Relaxed structures: HfO2

The amount of Sc in HfO2 was varied, by putting it in place of one Hf atom in cells of 24 and 12 atoms. In each cell the atoms and the lattice relaxed.

Sc substituting for Hf in HfO2 (P42/nmc), 12.5% Sc, spin-polarized, relaxed in PBEsol (VASP):
{"group": "I-4m2", "cell": {"a": 7.137, "c": 10.178}, "sites": [["Hf", "2b", 0, 0, 0.5], ["Hf", "4f", 0, 0.5, 0.0003], ["Hf", "8h", 0.2497, 0.2503, 0.75], ["O", "8i", 0, 0.2452, 0.6477], ["O", "8i", 0, 0.2496, 0.3991], ["O", "8i", 0, 0.2534, 0.8958], ["O", "8i", 0, 0.2564, 0.1499], ["Sc", "2a", 0, 0, 0]]}

Sc substituting for Hf in HfO2 (P42/nmc), 25% Sc, relaxed in PBEsol (VASP):
{"group": "I-42m", "cell": {"a": 5.02, "c": 10.073}, "sites": [["Hf", "2b", 0, 0, 0.5], ["Hf", "4d", 0, 0.5, 0.25], ["O", "8i", 0.2474, 0.2474, 0.6263], ["O", "8i", 0.2477, 0.2477, 0.374], ["Sc", "2a", 0, 0, 0]]}
